Relaxed structures: Sr2TiRuO6

The amount of N in Sr2TiRuO6 was varied, by putting it in place of one O atom (next to 2 Ru) in cells of 20 and 10 atoms. In each cell the atoms and the lattice relaxed.

Sr2TiRuO6 (P4/mmm), relaxed in PBE (Quantum ESPRESSO):
{"group": "P4/mmm", "cell": {"a": 5.61, "c": 3.887}, "sites": [["O", "1b", 0, 0, 0.5], ["O", "1d", 0.5, 0.5, 0.5], ["O", "4j", 0.2476, 0.2476, 0], ["Ru", "1c", 0.5, 0.5, 0], ["Sr", "2e", 0, 0.5, 0.5], ["Ti", "1a", 0, 0, 0]]}

N substituting for O (next to 2 Ru) in Sr2TiRuO6 (P4/mmm), 8.33% N, relaxed in PBE (Quantum ESPRESSO):
{"group": "I4/mmm", "cell": {"a": 7.941, "c": 7.781}, "sites": [["N", "2a", 0, 0, 0], ["O", "2b", 0, 0, 0.5], ["O", "4c", 0, 0.5, 0], ["O", "16n", 0, 0.2524, 0.2497], ["Ru", "4e", 0, 0, 0.2284], ["Sr", "8h", 0.2372, 0.2372, 0.5], ["Ti", "4d", 0, 0.5, 0.25]]}

N substituting for O (next to 2 Ru) in Sr2TiRuO6 (P4/mmm), 16.7% N, relaxed in PBE (Quantum ESPRESSO):
10
Lattice="0 0 3.8156 5.6612 0 0 0 5.6612 0" pbc="T T T"
Ti 0 0 0
O 1.395 1.395 0
O 4.266 1.395 0
Ru 2.831 2.831 0
O 1.395 4.266 0
O 4.266 4.266 0
O 0 0 1.908
Sr 2.831 0 1.908
Sr 0 2.831 1.908
N 2.831 2.831 1.908
